Relaxed structures: BeSO4

In BeSO4, every S atom was replaced by Mo or W. Each began in the structure of BeSO4, and the atoms and the lattice relaxed within its symmetry.

BeSO4 (I-4), relaxed in r2SCAN (VASP):
{"group": "I-4", "cell": {"a": 4.492, "c": 6.911}, "sites": [["Be", "2d", 0, 0.5, 0.75], ["O", "8g", 0.1357, 0.2331, 0.8803], ["S", "2a", 0, 0, 0]]}

BeMoO4 (F-43m), relaxed in r2SCAN (VASP):
{"group": "F-43m", "cell": {"a": 7.796}, "sites": [["Be", "4c", 0.25, 0.25, 0.25], ["Mo", "4a", 0, 0, 0], ["O", "16e", 0.1303, 0.1303, 0.1303]]}

BeWO4 (F-43m), relaxed in r2SCAN (VASP):
{"group": "F-43m", "cell": {"a": 7.833}, "sites": [["Be", "4c", 0.25, 0.25, 0.25], ["O", "16e", 0.131, 0.131, 0.131], ["W", "4a", 0, 0, 0]]}
